Computed properties of Na2CdSe2O6 (R-3m)

This crystal was derived from K2CdSe2O6 (R-3m) by replacing K by Na.

Method
We optimised the atoms and lattice with plane-wave r2SCAN in VASP, keeping the symmetry. We then ran the hybrid PBE0@PBE (GPAW) on the result. For comparison we relaxed it with PBE (VASP) and the machine-learned potential MACE-MPA-0.

Computing times, on virtual CPUs of a shared server
Method | k-points | One run
r2SCAN (VASP) | 6×6×6 | not given
r2SCAN (GPAW) | 6×6×6 | 12 min on 8 CPUs
PBE (VASP) | 6×6×6 | not given
revTPSS (VASP) | 6×6×6 | not given
PBE0@PBE (GPAW) | 3×3×3 | 2.4 min on 4 CPUs
MACE-MPA-0 | n/a | under 1 s on 1 CPU
One run is the wall time to compute the 11-atom cell from scratch, at fixed geometry with those k-points, plus any analysis of its bands, orbitals and charges, which differs between methods.

A machine-learned potential finds that this structure, once disturbed, distorts and gains at least 34 meV per atom.

Structure
Trigonal, R-3m (No. 166, hexagonal axes), with a = 5.607 Å, c = 17.740 Å
O 18h (0.1740, 0.3481, 0.0882)
Na 6c (0, 0, 0.1872)
Se 6c (0, 0, 0.3815)
Cd 3a (0, 0, 0)

Na has 3 O at 2.44 Å; Cd has 6 O at 2.30 Å; Se has 3 O at 1.70 Å.

Properties
Band gap (eV): r2SCAN gives 4.33, PBE0@PBE gives 6.03, PBE gives 3.46
Formation energy (eV/atom): r2SCAN gives −1.340, PBE gives −1.199, MACE-MPA-0 gives −1.331
Volume per atom (Å³): r2SCAN gives 14.63, PBE gives 15.50, MACE-MPA-0 gives 15.51
Harmonic-mean electron mass (m_e): r2SCAN gives 0.685, PBE gives 0.617
Harmonic-mean hole mass (m_e): r2SCAN gives 4.64, PBE gives 4.80

In r2SCAN the gap is indirect; the valence edge is mainly O p; the conduction edge is mainly Cd s, Se p and O s.

Stability
At 0 K, MACE-MPA-0 finds it unstable against strain.